Relaxed structures: Hf3Nb3TiC7

One point defect at a time was put into Hf3Nb3TiC7: C vacancy (site 4 of 7); C vacancy (site 5 of 7); C interstitial. The perfect cell has 42 atoms. Its lattice was held, and the atoms relaxed.

A neutral C vacancy (site 4 of 7) in Hf3Nb3TiC7 (Cm), 42-atom cell, relaxed in r2SCAN:
41
Lattice="0 5.5515 0 -4.8078 -2.7758 0 1.6026 0.9253 18.2671" pbc="T T T"
C -1.603 -0.925 1.313
C -3.205 1.851 1.318
C 0 1.85 1.313
Hf -1.606 0.927 2.684
Hf -3.205 3.697 2.684
Hf 0.003 3.703 2.684
C -3.205 -0.008 4.032
C -0.007 0.004 4.032
C -1.595 2.78 4.031
Nb -1.602 -0.925 5.288
Nb 0 1.851 5.288
Nb -3.205 1.851 5.375
C -1.612 0.931 6.626
C -3.205 3.691 6.626
C 0.009 3.706 6.626
Ti -3.205 -0.152 7.766
Ti -0.131 0.076 7.766
Ti -1.471 2.852 7.766
C -1.602 -0.926 9.057
C 0 1.851 9.057
Hf -3.206 -1.774 10.438
Hf -1.537 0.887 10.438
Hf -0.067 3.663 10.438
C -3.205 -0.001 11.722
C -0.001 0.001 11.722
C -1.602 2.776 11.722
Nb -3.205 1.851 13.008
Nb -0.001 1.851 13.072
Nb -1.603 4.626 13.072
C -1.609 0.929 14.313
C -3.205 3.693 14.313
C 0.006 3.705 14.313
Nb -3.205 0.009 15.565
Nb -1.61 2.771 15.568
Nb 0.008 5.547 15.565
C -3.204 1.851 16.875
C -0.001 1.851 16.873
C -1.603 4.625 16.873
Hf -1.602 0.923 18.246
Hf 1.601 0.926 18.246
Hf 0.001 3.701 18.246

A neutral C vacancy (site 4 of 7) in Hf3Nb3TiC7 (Cm), 42-atom cell, relaxed in PBEsol:
41
Lattice="0 5.5113 0 -4.7729 -2.7556 0 1.5909 0.9185 18.1363" pbc="T T T"
C -1.591 -0.919 1.306
C -3.182 1.837 1.312
C 0 1.837 1.306
Hf -1.594 0.92 2.669
Hf -3.182 3.671 2.669
Hf 0.003 3.676 2.668
C -3.182 -0.007 4.01
C -0.006 0.003 4.01
C -1.585 2.759 4.009
Nb -1.591 -0.919 5.257
Nb -3.182 1.837 5.334
Nb 0 1.837 5.257
C -1.599 0.923 6.581
C -3.182 3.665 6.581
C 0.008 3.679 6.581
Ti -3.182 -0.141 7.712
Ti -0.122 0.071 7.712
Ti -1.468 2.827 7.713
C -1.591 -0.919 8.983
C 0 1.837 8.983
Hf -3.182 -1.768 10.357
Hf -1.531 0.884 10.357
Hf -0.06 3.639 10.357
C -3.182 -0.005 11.641
C -0.005 0.003 11.641
C -1.586 2.758 11.641
Nb -3.182 1.837 12.911
Nb -1.591 -0.919 12.967
Nb 0 1.837 12.967
C -1.597 0.922 14.209
C -3.182 3.667 14.209
C 0.006 3.678 14.208
Nb -3.182 0.006 15.457
Nb -1.596 2.752 15.46
Nb 0.005 5.508 15.457
C -1.591 -0.919 16.749
C -3.182 1.837 16.749
C 0 1.837 16.749
Hf -3.183 -1.836 18.116
Hf -1.591 0.917 18.116
Hf 0.001 3.675 18.116

A neutral C vacancy (site 5 of 7) in Hf3Nb3TiC7 (Cm), 42-atom cell, relaxed in r2SCAN:
41
Lattice="0 5.5515 0 -4.8078 -2.7758 0 1.6026 0.9253 18.2671" pbc="T T T"
C -1.601 -0.924 1.314
C -3.205 1.848 1.315
C -0.002 1.852 1.315
Hf -1.603 0.925 2.635
Hf 0 3.701 2.635
Hf -3.205 -1.851 2.723
C -3.205 0.006 4.048
C -0.005 -0.003 4.048
C -1.598 2.773 4.048
Nb -1.472 -0.85 5.275
Nb -3.205 1.699 5.275
Nb -0.131 1.926 5.275
C -1.603 0.926 6.605
C 0 3.701 6.605
Ti -0.139 -0.08 7.861
Ti -3.205 0.16 7.861
Ti -1.464 2.695 7.861
C -1.607 -0.928 9.028
C 0.005 1.848 9.027
C -3.205 1.856 9.027
Hf -3.205 -1.85 10.333
Hf -1.603 0.925 10.43
Hf 0 3.701 10.43
C -3.205 -0.001 11.752
C 0.001 0.001 11.752
C -1.603 2.776 11.752
Nb -1.617 -0.934 13.039
Nb 0.015 1.842 13.039
Nb -3.205 1.867 13.039
C -3.204 -1.85 14.314
C -1.603 0.925 14.317
C 0 3.701 14.317
Nb -3.206 -0.007 15.583
Nb 0.007 0.004 15.582
Nb -1.609 2.778 15.583
C -1.602 -0.925 16.877
C -3.205 1.85 16.87
C 0 1.85 16.87
Hf -1.603 0.922 18.248
Hf -0.003 3.703 18.248
Hf -3.202 -1.849 18.253

A neutral C vacancy (site 5 of 7) in Hf3Nb3TiC7 (Cm), 42-atom cell, relaxed in PBEsol:
41
Lattice="0 5.5113 0 -4.7729 -2.7556 0 1.5909 0.9185 18.1363" pbc="T T T"
C -1.59 -0.918 1.308
C -3.182 1.836 1.309
C -0.001 1.838 1.309
Hf -1.591 0.918 2.623
Hf 0 3.674 2.623
Hf -3.182 -1.837 2.701
C -3.182 0.005 4.027
C -0.004 -0.003 4.027
C -1.587 2.753 4.027
Nb -1.469 -0.848 5.243
Nb -3.182 1.696 5.243
Nb -0.122 1.908 5.243
C -1.591 0.919 6.559
C 0 3.674 6.559
Ti -0.128 -0.074 7.804
Ti -3.182 0.148 7.805
Ti -1.463 2.681 7.805
C -1.595 -0.921 8.955
C -3.182 1.842 8.954
C 0.005 1.834 8.954
Hf -3.181 -1.837 10.266
Hf -1.591 0.918 10.348
Hf 0 3.674 10.348
C -3.182 -0.001 11.669
C 0.001 0.001 11.668
C -1.592 2.756 11.669
Nb -1.601 -0.924 12.939
Nb -3.182 1.849 12.939
Nb 0.01 1.832 12.939
C -3.182 -1.837 14.21
C -1.591 0.918 14.213
C 0 3.674 14.213
Nb -3.183 -0.004 15.474
Nb 0.004 0.002 15.473
Nb -1.595 2.757 15.474
C -3.182 1.837 16.746
C -0.001 1.837 16.746
C -1.59 -0.918 16.752
Hf -3.179 -1.836 18.12
Hf -1.591 0.916 18.118
Hf -0.002 3.676 18.118

A neutral C interstitial in Hf3Nb3TiC7 (Cm), 42-atom cell, relaxed in r2SCAN:
43
Lattice="0 5.5515 0 -4.8078 -2.7758 0 1.6026 0.9253 18.2671" pbc="T T T"
Hf -3.205 0.003 0.027
Hf -1.6 2.777 0.023
Hf 0.003 5.55 0.027
C -3.217 1.843 1.362
C -0.013 1.844 1.364
C -1.615 4.619 1.364
Hf -3.229 -1.861 2.706
Hf -1.624 0.91 2.706
Hf -0.025 3.686 2.741
C -3.235 -0.024 4.07
C -0.036 -0.014 4.07
C -1.661 2.742 4.068
Nb -1.674 -0.93 5.347
Nb -3.234 1.834 5.318
Nb -0.04 1.791 5.347
C -3.272 -1.859 6.591
C -1.643 0.871 6.591
C -0.097 3.645 6.836
Ti -1.953 2.573 7.724
Ti -3.075 -0.083 7.834
Ti -0.007 0.155 7.834
C -0.32 3.517 8.316
C -0.038 2.079 8.995
C -1.424 4.479 8.995
C -3.126 1.896 9.187
Hf -1.538 0.978 10.46
Hf -3.128 3.73 10.46
Hf 0.121 3.771 10.568
C -3.122 0.02 11.82
C 0.059 0.062 11.82
C -1.541 2.811 11.804
Nb -1.557 -0.884 13.108
Nb -3.142 1.887 13.134
Nb 0.059 1.869 13.108
C -3.165 -1.824 14.379
C -1.559 0.946 14.379
C 0.044 3.727 14.378
Nb -3.173 0.01 15.641
Nb 0.025 0.023 15.641
Nb -1.569 2.795 15.629
C -1.586 -0.914 16.934
C -3.19 1.859 16.933
C 0.018 1.859 16.934

A neutral C interstitial in Hf3Nb3TiC7 (Cm), 42-atom cell, relaxed in PBEsol:
43
Lattice="0 5.5113 0 -4.7729 -2.7556 0 1.5909 0.9185 18.1363" pbc="T T T"
Hf -3.181 0.003 0.026
Hf -4.77 2.755 0.026
Hf -1.588 2.757 0.023
C -3.193 1.831 1.355
C -0.011 1.832 1.356
C -1.601 4.586 1.356
Hf -3.203 -1.847 2.692
Hf -1.61 0.905 2.692
Hf -0.022 3.662 2.719
C -3.208 -0.022 4.046
C -0.032 -0.012 4.046
C -1.643 2.725 4.043
Nb -1.648 -0.927 5.311
Nb -3.216 1.818 5.289
Nb -0.036 1.792 5.311
C -3.243 -1.842 6.543
C -1.625 0.868 6.543
C -0.087 3.624 6.781
Ti -1.929 2.56 7.673
Ti -3.042 -0.081 7.78
Ti 0 0.162 7.78
C -0.294 3.504 8.263
C -0.042 2.066 8.922
C -1.414 4.442 8.922
C -3.119 1.873 9.107
Hf -1.534 0.961 10.378
Hf -3.116 3.703 10.378
Hf 0.11 3.738 10.5
C -3.106 0.017 11.741
C 0.053 0.057 11.741
C -1.538 2.786 11.722
Nb -1.551 -0.883 13.011
Nb -3.125 1.87 13.03
Nb 0.051 1.854 13.011
C -3.146 -1.813 14.275
C -1.553 0.938 14.275
C 0.04 3.697 14.275
Nb -3.153 0.01 15.531
Nb 0.023 0.02 15.531
Nb -1.562 2.772 15.523
C -1.576 -0.909 16.809
C -3.167 1.845 16.809
C 0.016 1.846 16.809
